Relaxed structures from a DFT study of Ba on B's site in BN (P63/mmc)

They can include metastable forms and reference structures, such as a clean host or a free molecule. Learned potentials proposed many of the starting structures, and made any amorphous part.

A periodic cell (B47BaN48, charge +1, atomic moments summing to 1.6 μB), relaxed in r2SCAN+rVV10:
96
Lattice="3.7508 -6.4965 6.5286 -7.5016 0 6.5286 -5.001 -8.662 0" pbc="T T T"
N -3.573 -8.029 0.924
B -1.273 -0.74 1.151
B -3.751 -5.039 1.255
N 0.001 -1.432 1.282
N -2.496 -5.775 1.356
N -3.753 -3.602 1.47
N -1.25 -3.6 1.538
B -2.505 -2.888 1.484
B -0.003 -2.876 1.507
B -1.254 -5.046 1.552
Ba -4.988 -7.389 3.019
B -3.755 -12.264 4.832
N -2.508 -11.533 4.814
N 1.242 -5.044 4.76
B -5 -1.443 4.833
N -5.007 -11.537 4.948
N -8.745 -9.382 4.915
N -1.256 -9.38 4.928
B -8.749 -7.94 4.925
N -0.01 -7.216 4.867
B -0.004 -5.771 4.858
N -4.997 -2.891 4.928
B -7.506 -10.103 5.034
B -2.503 -10.101 4.976
B -1.251 -7.94 5.003
N -1.26 -5.053 4.958
B -6.246 -3.61 4.964
B -3.754 -3.608 5.03
B -1.255 -3.606 4.962
N -2.504 -2.884 4.986
B -7.505 -5.769 5.089
B -5.004 -10.114 5.162
N -6.252 -9.373 5.229
N -3.756 -9.372 5.208
N -7.493 -7.221 5.157
N -2.509 -7.221 5.22
B -2.495 -5.769 5.158
N -6.243 -5.057 5.171
N -3.758 -5.058 5.211
B -5.005 -5.754 5.444
B -6.278 -7.944 5.468
B -3.729 -7.95 5.497
N -5.005 -7.216 5.651
N -2.649 -14.498 7.495
N -1.263 -12.158 7.649
B -11.223 -9.42 7.689
B -3.794 -13.703 7.754
B -2.516 -11.527 7.832
B -9.954 -7.213 7.752
N -3.767 -12.264 7.914
N 1.239 -7.946 7.936
N -9.991 -10.12 7.995
B -0.008 -7.214 8.033
N -0.025 -5.769 8
B -5.009 -11.546 8.132
N -2.509 -10.096 8.093
B -8.749 -9.383 8.098
B -1.253 -9.38 8.094
N -8.734 -7.936 8.065
B -5.001 -2.893 8.148
N -6.258 -12.269 8.181
B -7.506 -11.546 8.226
N -7.507 -10.102 8.235
B -3.752 -9.384 8.249
N -1.248 -7.938 8.178
B -7.498 -7.212 8.236
N -7.512 -5.768 8.221
B -1.265 -5.05 8.157
N -6.262 -3.597 8.167
N -3.755 -3.609 8.236
N -5.004 -10.106 8.255
B -6.256 -9.384 8.297
N -6.254 -7.938 8.336
N -3.75 -7.94 8.328
B -2.497 -7.217 8.269
N -5.014 -5.768 8.326
N -2.509 -5.774 8.255
B -3.758 -5.051 8.292
B -6.262 -5.041 8.266
B -5.001 -7.214 8.356
N -8.749 -13.709 11.223
B -7.498 -14.432 11.255
N -6.233 -13.713 11.285
B -8.753 -12.268 11.288
B -6.245 -12.27 11.319
N -7.497 -11.546 11.295
N -6.249 -9.385 11.341
B -6.254 -7.939 11.328
B -3.747 -7.943 11.282
N -5.001 -7.22 11.269
N -2.494 -7.221 11.259
B -4.999 -5.769 11.269
N -4.988 -11.553 11.413
B -7.501 -10.104 11.355
B -4.996 -10.107 11.368
N -3.741 -9.391 11.363
